Relaxed structures: Nb5S2

One point defect at a time was put into Nb5S2: Nb vacancy (4-fold site); S interstitial; C interstitial. The perfect cell has 28 atoms. Its lattice was held, and the atoms relaxed.

Nb5S2 (P-1), relaxed in r2SCAN+D3(BJ):
{"group": "P-1", "cell": {"a": 5.531, "b": 5.95, "c": 7.434, "alpha": 94.88, "beta": 111.84, "gamma": 90.0}, "sites": [["Nb", "2i", 0.0935, 0.7767, 0.4492], ["Nb", "2i", 0.0936, 0.25, 0], ["Nb", "2i", 0.33, 0.5813, 0.8149], ["Nb", "2i", 0.356, 0.2764, 0.449], ["Nb", "2i", 0.485, 0.0815, 0.8152], ["S", "2i", 0.0603, 0.9152, 0.7738], ["S", "2i", 0.2865, 0.5847, 0.2263]]}

A neutral Nb vacancy (4-fold site) in Nb5S2 (P-1), 28-atom cell, relaxed in r2SCAN:
27
Lattice="-6.9377 -2.7855 -0.0137 0.5601 5.5706 -5.947 0.5598 -5.5706 -5.947" pbc="T T T"
Nb 0.976 0.493 -10.427
Nb -2.849 -2.026 -10.303
S -0.709 -0.993 -9.517
Nb -0.518 -3.261 -8.468
S -4.564 -1.771 -8.481
Nb -0.558 2.326 -8.455
Nb -2.392 -0.687 -7.652
Nb -6.204 -3.369 -7.597
Nb -3.151 -3.474 -7.254
Nb -3.108 2.054 -7.309
Nb -5.035 -5.899 -6.399
S -0.998 -4.608 -6.431
Nb -5.014 -0.498 -6.412
S -0.847 0.897 -6.428
Nb -0.813 -2.34 -5.512
Nb -0.733 3.106 -5.458
S -4.962 -3.534 -5.436
S -4.79 1.761 -5.399
Nb -2.589 0.663 -4.66
Nb -2.783 -4.758 -4.611
Nb -3.385 -2.026 -4.23
Nb -5.441 -5.079 -3.474
S -1.054 -0.908 -3.472
Nb -5.315 0.373 -3.459
S -5.249 -1.825 -2.441
Nb -2.967 -0.734 -1.615
Nb 0.123 -0.612 -1.333

A neutral Nb vacancy (4-fold site) in Nb5S2 (P-1), 28-atom cell, relaxed in PBEsol:
27
Lattice="-6.883 -2.7438 0.0043 0.5713 5.4866 -5.9246 0.5707 -5.4869 -5.9249" pbc="T T T"
Nb 0.995 0.502 -10.382
Nb -2.806 -2.036 -10.237
S -0.682 -0.978 -9.449
Nb -0.461 -3.234 -8.429
S -4.493 -1.742 -8.436
Nb -0.519 2.289 -8.415
Nb -2.335 -0.671 -7.612
Nb -6.136 -3.304 -7.544
Nb -3.089 2.046 -7.259
Nb -3.127 -3.402 -7.176
Nb -4.945 -5.871 -6.377
S -0.977 -4.509 -6.393
Nb -4.979 -0.52 -6.373
S -0.807 0.902 -6.385
Nb -0.751 -2.262 -5.487
S -4.943 -3.543 -5.405
S -4.755 1.726 -5.397
Nb -0.731 3.097 -5.431
Nb -2.548 0.638 -4.661
Nb -2.72 -4.708 -4.59
Nb -3.391 -2.036 -4.199
Nb -5.359 -4.989 -3.426
S -1.081 -0.898 -3.448
Nb -5.232 0.396 -3.429
S -5.227 -1.805 -2.478
Nb -2.933 -0.702 -1.628
Nb 0.114 -0.567 -1.346

A neutral Nb vacancy (4-fold site) in Nb5S2 (P-1), 28-atom cell, relaxed in r2SCAN+D3(BJ):
27
Lattice="-6.9009 -2.7655 -0.0133 0.5573 5.5309 -5.9243 0.5573 -5.5309 -5.9243" pbc="T T T"
Nb 0.97 0.496 -10.386
Nb -2.836 -2.019 -10.263
S -0.709 -0.986 -9.472
S -4.54 -1.756 -8.45
Nb -0.5 -3.255 -8.444
Nb -0.547 2.308 -8.423
Nb -6.172 -3.344 -7.568
Nb -2.379 -0.687 -7.615
Nb -3.094 2.038 -7.281
Nb -3.135 -3.45 -7.225
Nb -5.002 -5.874 -6.377
S -0.991 -4.565 -6.403
Nb -4.999 -0.522 -6.374
S -0.834 0.893 -6.395
Nb -0.791 -2.303 -5.492
S -4.949 -3.511 -5.417
S -4.773 1.742 -5.389
Nb -0.734 3.096 -5.438
Nb -2.765 -4.726 -4.593
Nb -2.576 0.663 -4.643
Nb -3.369 -2.016 -4.214
Nb -5.405 -5.03 -3.453
S -1.051 -0.89 -3.457
Nb -5.28 0.378 -3.444
S -5.231 -1.817 -2.45
Nb -2.955 -0.726 -1.611
Nb 0.119 -0.599 -1.33

A neutral S interstitial in Nb5S2 (P-1), 28-atom cell, relaxed in r2SCAN:
29
Lattice="-6.9377 -2.7855 -0.0137 0.5601 5.5706 -5.947 0.5598 -5.5706 -5.947" pbc="T T T"
S -2.33 -1.381 -11.89
Nb 0.964 0.504 -10.409
Nb -2.914 -2.462 -9.898
S -0.669 -0.951 -9.356
Nb -0.504 -3.216 -8.465
Nb -0.465 2.37 -8.456
S -4.664 -1.788 -8.386
Nb -2.407 -0.707 -7.55
Nb 0.694 -0.533 -7.415
Nb -3.068 2.072 -7.395
Nb -3.195 -3.378 -7.068
Nb -5.13 -5.952 -6.499
S -0.877 1.019 -6.495
S -0.907 -4.488 -6.435
Nb -4.993 -0.439 -6.428
Nb -0.783 -2.321 -5.456
S -4.9 -3.779 -5.389
S -4.869 1.728 -5.449
Nb -0.648 3.192 -5.387
Nb -2.582 0.618 -4.816
Nb -2.708 -4.834 -4.492
Nb -6.471 -2.227 -4.469
Nb -3.37 -2.053 -4.334
S -1.112 -0.971 -3.498
Nb -5.311 -5.13 -3.428
Nb -5.272 0.456 -3.42
S -5.107 -1.809 -2.529
Nb -2.862 -0.299 -1.985
Nb -6.74 -3.264 -1.475

A neutral S interstitial in Nb5S2 (P-1), 28-atom cell, relaxed in PBEsol:
29
Lattice="-6.883 -2.7438 0.0043 0.5713 5.4866 -5.9246 0.5707 -5.4869 -5.9249" pbc="T T T"
S -2.279 -1.359 -11.836
Nb 0.989 0.495 -10.374
Nb -2.872 -2.402 -9.852
S -0.628 -0.955 -9.319
Nb -0.468 -3.192 -8.42
Nb -0.433 2.313 -8.416
S -4.601 -1.749 -8.346
Nb -2.341 -0.687 -7.543
Nb -6.169 -3.265 -7.384
Nb -3.037 2.057 -7.33
Nb -3.16 -3.315 -7.036
S -0.863 0.994 -6.46
Nb -5.043 -5.869 -6.444
S -0.903 -4.43 -6.394
Nb -4.944 -0.446 -6.387
S -4.837 -3.713 -5.363
Nb -0.757 -2.272 -5.435
S -4.797 1.711 -5.428
Nb -0.658 3.15 -5.378
Nb -2.54 0.596 -4.786
Nb -2.662 -4.777 -4.492
Nb -6.414 -2.198 -4.434
Nb -3.359 -2.033 -4.279
S -1.1 -0.97 -3.476
Nb -5.267 -5.031 -3.406
Nb -5.232 0.472 -3.403
S -5.073 -1.764 -2.503
Nb -2.828 -0.316 -1.97
Nb -6.69 -3.214 -1.448

A neutral S interstitial in Nb5S2 (P-1), 28-atom cell, relaxed in r2SCAN+D3(BJ):
29
Lattice="-6.9009 -2.7655 -0.0133 0.5573 5.5309 -5.9243 0.5573 -5.5309 -5.9243" pbc="T T T"
S -2.317 -1.371 -11.844
Nb 0.96 0.503 -10.37
Nb -2.899 -2.425 -9.855
S -0.666 -0.949 -9.319
Nb -0.495 -3.204 -8.432
Nb -0.46 2.344 -8.426
S -4.645 -1.772 -8.35
Nb -2.393 -0.705 -7.518
Nb 0.689 -0.534 -7.386
Nb -3.054 2.055 -7.366
Nb -3.175 -3.362 -7.049
Nb -5.1 -5.92 -6.467
S -0.875 1.011 -6.467
S -0.908 -4.464 -6.409
Nb -4.974 -0.439 -6.397
S -4.871 -3.751 -5.372
Nb -0.771 -2.301 -5.441
S -4.837 1.724 -5.429
Nb -0.647 3.18 -5.373
Nb -2.571 0.623 -4.789
Nb -2.69 -4.796 -4.474
Nb -6.435 -2.206 -4.453
Nb -3.352 -2.035 -4.321
S -1.1 -0.968 -3.489
Nb -5.285 -5.084 -3.413
Nb -5.251 0.464 -3.407
S -5.079 -1.791 -2.52
Nb -2.846 -0.316 -1.983
Nb -6.705 -3.244 -1.469

A neutral C interstitial in Nb5S2 (P-1), 28-atom cell, relaxed in r2SCAN:
{"group": "P-1", "cell": {"a": 7.476, "b": 8.168, "c": 8.168, "alpha": 94.0, "beta": 101.06, "gamma": 108.45}, "sites": [["C", "1f", 0.5, 0, 0.5], ["Nb", "2i", 0.0016, 0.5743, 0.8301], ["Nb", "2i", 0.0043, 0.9213, 0.6725], ["Nb", "2i", 0.1808, 0.2932, 0.8723], ["Nb", "2i", 0.1902, 0.4717, 0.546], ["Nb", "2i", 0.1923, 0.9711, 0.0503], ["Nb", "2i", 0.2011, 0.8035, 0.3864], ["Nb", "2i", 0.4271, 0.21, 0.406], ["Nb", "2i", 0.4448, 0.0596, 0.7581], ["Nb", "2i", 0.4477, 0.5638, 0.2813], ["Nb", "2i", 0.4554, 0.6879, 0.9175], ["S", "2i", 0.2128, 0.1915, 0.6027], ["S", "2i", 0.213, 0.2623, 0.1655], ["S", "2i", 0.2286, 0.6918, 0.1049], ["S", "2i", 0.2286, 0.7536, 0.6869]]}

A neutral C interstitial in Nb5S2 (P-1), 28-atom cell, relaxed in PBEsol:
{"group": "P-1", "cell": {"a": 7.41, "b": 8.095, "c": 8.095, "alpha": 94.66, "beta": 100.67, "gamma": 108.48}, "sites": [["C", "1f", 0.5, 0, 0.5], ["Nb", "2i", 0.001, 0.5754, 0.8304], ["Nb", "2i", 0.0033, 0.9218, 0.6717], ["Nb", "2i", 0.1833, 0.2972, 0.876], ["Nb", "2i", 0.1907, 0.4702, 0.5436], ["Nb", "2i", 0.1924, 0.9691, 0.0476], ["Nb", "2i", 0.2009, 0.8052, 0.3872], ["Nb", "2i", 0.4287, 0.2122, 0.4075], ["Nb", "2i", 0.4422, 0.0589, 0.7552], ["Nb", "2i", 0.4437, 0.5623, 0.2727], ["Nb", "2i", 0.4506, 0.6921, 0.9148], ["S", "2i", 0.2146, 0.2597, 0.1675], ["S", "2i", 0.2148, 0.1926, 0.6051], ["S", "2i", 0.226, 0.7528, 0.6849], ["S", "2i", 0.227, 0.6919, 0.1058]]}

A neutral C interstitial in Nb5S2 (P-1), 28-atom cell, relaxed in r2SCAN+D3(BJ):
{"group": "P-1", "cell": {"a": 7.434, "b": 8.124, "c": 8.124, "alpha": 94.19, "beta": 108.4, "gamma": 101.0}, "sites": [["C", "1b", 0, 0, 0.5], ["Nb", "2i", 0.0449, 0.5825, 0.812], ["Nb", "2i", 0.0524, 0.2184, 0.9363], ["Nb", "2i", 0.0549, 0.7402, 0.4399], ["Nb", "2i", 0.0718, 0.0943, 0.2894], ["Nb", "2i", 0.3, 0.1136, 0.6959], ["Nb", "2i", 0.308, 0.4512, 0.5299], ["Nb", "2i", 0.3104, 0.9552, 0.029], ["Nb", "2i", 0.3191, 0.6273, 0.2055], ["Nb", "2i", 0.4958, 0.8273, 0.5784], ["Nb", "2i", 0.4981, 0.6701, 0.9257], ["S", "2i", 0.2713, 0.8133, 0.7463], ["S", "2i", 0.2719, 0.3949, 0.8088], ["S", "2i", 0.2868, 0.8972, 0.3086], ["S", "2i", 0.2874, 0.3345, 0.2384]]}
